Relaxed structures: CuAlS2

In CuAlS2, one S atom in 16 was replaced by Ge or Bi. All runs used one cell of 32 atoms, in which the atoms and the lattice relaxed.

Ge substituting for S in CuAlS2 (I-42d), 1 in 16, spin-polarized, relaxed in r2SCAN:
32
Lattice="5.2889 -5.3072 -0.0547 -5.2889 -5.3072 0.0547 0.1079 5.3072 -10.6033" pbc="T T T"
Cu 0.099 5.269 -10.564
S 1.529 -1.285 -9.356
S -3.812 -1.405 -9.269
S -1.186 1.278 -9.349
S -1.209 -3.99 -9.219
Cu 0.056 -2.441 -8.044
Al -2.567 0.033 -8.007
Cu 0.081 2.631 -7.976
Al 2.758 0.004 -7.949
S 4.079 -1.31 -6.67
Ge 1.39 -3.834 -6.641
S -1.299 -1.31 -6.612
S 1.39 1.257 -6.641
Cu -2.591 -2.676 -5.251
Al 0.021 0.004 -5.333
Al 0.058 -5.274 -5.22
Cu 2.723 -2.441 -5.238
S 3.989 -3.99 -4.063
S 1.303 -6.712 -3.958
S -1.324 -4.03 -3.878
S 1.25 -1.285 -3.926
Cu 2.68 -5.345 -2.718
Al 0.008 -8.006 -2.643
Al -0.012 -2.679 -2.638
Cu -2.661 -5.322 -2.537
S 1.374 -3.974 -1.394
S -1.309 -6.725 -1.312
S -1.309 -1.378 -1.312
S -3.992 -3.974 -1.23
Cu 0.043 -5.322 -0.087
Al -2.606 -2.679 0.015
Al 2.663 -2.699 -0.036

Ge substituting for S in CuAlS2 (I-42d), 1 in 16, spin-polarized, relaxed in PBEsol:
32
Lattice="5.2463 -5.2608 -0.0532 -5.2463 -5.2608 0.0532 0.1041 5.2608 -10.5954" pbc="T T T"
Cu 0.095 5.215 -10.551
S -3.812 -1.399 -9.255
S 1.492 -1.268 -9.349
S -1.151 1.259 -9.342
S -1.174 -3.96 -9.213
Cu 0.026 -2.398 -8.065
Al -2.56 0.043 -7.997
Cu 0.075 2.598 -7.97
Al 2.738 0.002 -7.936
S 4.056 -1.327 -6.664
Ge 1.377 -3.737 -6.635
S -1.302 -1.327 -6.607
S 1.377 1.273 -6.635
Al 0.016 0.002 -5.335
Al 0.067 -5.218 -5.22
Cu -2.568 -2.663 -5.247
Cu 2.727 -2.398 -5.205
S 3.928 -3.96 -4.057
S 1.319 -6.66 -3.962
S -1.342 -4.002 -3.875
S 1.261 -1.268 -3.922
Cu 2.659 -5.307 -2.72
Al 0.008 -7.941 -2.642
Al -0.014 -2.659 -2.639
Cu -2.643 -5.276 -2.527
S 1.367 -3.968 -1.401
S -1.299 -6.643 -1.311
S -1.299 -1.341 -1.311
S -3.964 -3.968 -1.222
Cu 0.046 -5.276 -0.095
Al -2.583 -2.659 0.016
Al 2.641 -2.68 -0.034

Ge substituting for S in CuAlS2 (I-42d), 1 in 16, spin-polarized, relaxed in r2SCAN+D3(BJ):
32
Lattice="5.2585 -5.277 -0.056 -5.2585 -5.277 0.056 0.1104 5.277 -10.5586" pbc="T T T"
Cu 0.1 5.239 -10.518
S 1.523 -1.276 -9.317
S -1.171 1.266 -9.31
S -1.193 -3.967 -9.177
S -3.792 -1.399 -9.228
Cu 0.056 -2.419 -8.014
Al -2.553 0.035 -7.973
Al 2.747 0.005 -7.914
Cu 0.082 2.614 -7.942
Ge 1.384 -3.803 -6.613
S -1.296 -1.306 -6.583
S 4.063 -1.306 -6.643
S 1.384 1.253 -6.613
Al 0.02 0.005 -5.312
Al 0.062 -5.242 -5.198
Cu -2.574 -2.663 -5.228
Cu 2.711 -2.419 -5.213
S 3.96 -3.967 -4.049
S 1.3 -6.676 -3.943
S -1.32 -4.011 -3.861
S 1.244 -1.276 -3.909
Cu 2.668 -5.315 -2.708
Al 0.007 -7.962 -2.633
Al -0.011 -2.665 -2.627
Cu -2.647 -5.293 -2.521
S 1.369 -3.955 -1.39
S -1.301 -6.685 -1.306
S -1.301 -1.368 -1.306
S -3.971 -3.955 -1.222
Cu 0.045 -5.293 -0.091
Al -2.59 -2.665 0.016
Al 2.65 -2.685 -0.035

Bi substituting for S in CuAlS2 (I-42d), 1 in 16, spin-polarized, relaxed in r2SCAN:
32
Lattice="5.3514 -5.3519 -0.0338 -5.3514 -5.3519 0.0338 0.0673 5.3519 -10.5932" pbc="T T T"
Al -2.565 2.652 -10.575
Cu 0.057 5.293 -10.557
S 1.508 -1.269 -9.369
S -1.225 1.292 -9.353
S -1.319 -4.036 -9.279
S -3.896 -1.439 -9.299
Cu -0.143 -2.371 -8.229
Al -2.566 -0.059 -8.064
Cu 0.052 2.647 -7.964
Al 2.746 0.009 -7.941
S 4.091 -1.308 -6.661
Bi 1.38 -3.771 -6.629
S -1.331 -1.308 -6.598
S 1.38 1.272 -6.629
Cu -2.643 -2.705 -5.26
Al 0.014 0.009 -5.317
Al -0.026 -5.411 -5.161
Cu 2.903 -2.371 -5.029
S 4.079 -4.036 -3.979
S 1.305 -6.791 -3.926
S -1.366 -4.06 -3.872
S 1.251 -1.269 -3.89
Cu 2.703 -5.411 -2.702
Al 0.031 -8.095 -2.593
Al -0.027 -2.7 -2.649
Cu -2.691 -5.366 -2.524
S 1.364 -4.01 -1.427
S -1.329 -6.794 -1.316
S -1.329 -1.401 -1.316
S -4.023 -4.01 -1.204
Cu 0.032 -5.366 -0.108
Al 2.662 -2.743 -0.072

Bi substituting for S in CuAlS2 (I-42d), 1 in 16, spin-polarized, relaxed in PBEsol (doubtful):
32
Lattice="5.2861 -5.2874 -0.0254 -5.2861 -5.2874 0.0254 0.0496 5.2874 -10.6458" pbc="T T T"
Al -2.554 2.628 -10.622
Cu 0.032 5.224 -10.604
S -3.903 -1.434 -9.356
S 1.434 -1.243 -9.408
S -1.194 1.281 -9.401
S -1.299 -3.983 -9.341
Cu -0.173 -2.348 -8.252
Al -2.551 -0.068 -8.135
Al 2.699 0.013 -7.981
Cu 0.038 2.607 -8
Bi 1.353 -3.717 -6.66
S 4.04 -1.319 -6.693
S 1.353 1.289 -6.66
S -1.335 -1.319 -6.627
Cu -2.619 -2.681 -5.295
Al 0.006 0.013 -5.339
Al -0.03 -5.355 -5.16
Cu 2.878 -2.348 -5.068
S 4.005 -3.983 -3.979
S 1.322 -6.721 -3.939
S -1.387 -4.006 -3.894
S 1.271 -1.243 -3.912
Cu 2.673 -5.351 -2.716
Al -0.027 -2.659 -2.673
Al 0.032 -8.002 -2.594
Cu -2.668 -5.289 -2.527
S 1.347 -3.988 -1.452
S -1.315 -6.675 -1.324
S -1.315 -1.354 -1.324
S -3.977 -3.988 -1.197
Cu 0.037 -5.289 -0.121
Al 2.624 -2.714 -0.081

Bi substituting for S in CuAlS2 (I-42d), 1 in 16, spin-polarized, relaxed in r2SCAN+D3(BJ):
32
Lattice="5.3212 -5.3212 -0.0343 -5.3212 -5.3212 0.0343 0.0682 5.3212 -10.5438" pbc="T T T"
Al -2.548 2.636 -10.524
Cu 0.056 5.26 -10.505
S -3.878 -1.434 -9.254
S 1.501 -1.259 -9.327
S -1.212 1.281 -9.309
S -1.305 -4.013 -9.235
Cu -0.147 -2.347 -8.196
Al -2.553 -0.057 -8.027
Al 2.734 0.01 -7.903
Cu 0.052 2.629 -7.926
Bi 1.373 -3.739 -6.598
S -1.329 -1.304 -6.564
S 4.075 -1.304 -6.632
S 1.373 1.267 -6.598
Al 0.012 0.01 -5.294
Cu -2.627 -2.692 -5.237
Al -0.022 -5.378 -5.136
Cu 2.892 -2.347 -5.001
S 4.051 -4.013 -3.962
S 1.303 -6.755 -3.909
S -1.363 -4.04 -3.854
S 1.245 -1.259 -3.87
Cu 2.69 -5.382 -2.692
Al 0.031 -8.051 -2.581
Al -0.027 -2.685 -2.639
Cu -2.678 -5.335 -2.506
S 1.358 -3.992 -1.425
S -1.322 -6.753 -1.309
S -1.322 -1.39 -1.309
S -4.002 -3.992 -1.194
Cu 0.034 -5.335 -0.113
Al 2.647 -2.73 -0.072

Bi substituting for S in CuAlS2 (I-42d), 1 in 16, spin-polarized, relaxed in HSE06:
32
Lattice="5.3971 -5.3976 -0.0403 -5.3971 -5.3976 0.0403 0.0807 5.3976 -10.587" pbc="T T T"
Cu 0.077 5.337 -10.55
S 1.563 -1.288 -9.367
S -1.338 -4.074 -9.263
S -3.886 -1.45 -9.287
S -1.25 1.299 -9.348
Cu -0.134 -2.379 -8.245
Al -2.58 -0.051 -8.05
Cu 0.062 2.674 -7.959
Al 2.776 0.005 -7.937
S 4.126 -1.296 -6.656
Bi 1.4 -3.806 -6.627
S -1.327 -1.296 -6.598
S 1.4 1.254 -6.627
Cu -2.66 -2.724 -5.255
Al 0.024 0.005 -5.317
Al -0.017 -5.449 -5.164
Cu 2.934 -2.379 -5.009
S 4.137 -4.074 -3.991
S 1.288 -6.848 -3.927
S -1.348 -4.099 -3.866
S 1.236 -1.288 -3.887
Cu 2.723 -5.458 -2.704
Al 0.028 -8.166 -2.598
Al -0.024 -2.728 -2.643
Cu -2.711 -5.411 -2.518
S 1.38 -4.021 -1.422
S -1.339 -6.883 -1.313
S -1.339 -1.442 -1.313
S -4.058 -4.021 -1.205
Cu 0.032 -5.411 -0.109
Al 2.691 -2.768 -0.069
Al -2.654 -2.728 0.017
